Relaxed structures: FePdSi2

Films of FePdSi2 were cut with (001) or (100) faces. Each has the bulk's composition, and bare surfaces. Indices refer to the conventional cell of the ordered crystal (P21). The in-plane lattice was held at the bulk's, and all atoms relaxed.

The (100) surface of FePdSi2 (P21), 13.9 Å film, relaxed in PBE (VASP) (doubtful):
24
Lattice="4.6434 0 0 0 4.6557 0 0 0 25.6227" pbc="T T F"
Pd 3.047 1.939 6.59
Si 3.965 4.296 6.796
Si 0.761 1.953 7.378
Fe 1.607 4.274 7.553
Si 3.049 2.991 8.826
Fe 3.936 0.697 8.903
Si 1.602 0.579 9.698
Pd 0.634 2.986 9.822
Pd 2.962 2.159 11.171
Si 3.941 4.595 11.269
Fe 1.612 4.458 12.124
Si 0.746 2.127 12.172
Fe 3.933 0.891 13.499
Si 3.067 3.222 13.451
Si 1.62 0.754 14.353
Pd 0.64 3.19 14.452
Pd 2.955 2.363 15.801
Si 3.924 0.114 15.925
Fe 1.614 4.653 16.72
Si 0.727 2.358 16.796
Fe 3.928 1.075 18.07
Si 3.083 3.396 18.245
Si 1.643 1.053 18.827
Pd 0.726 3.41 19.032
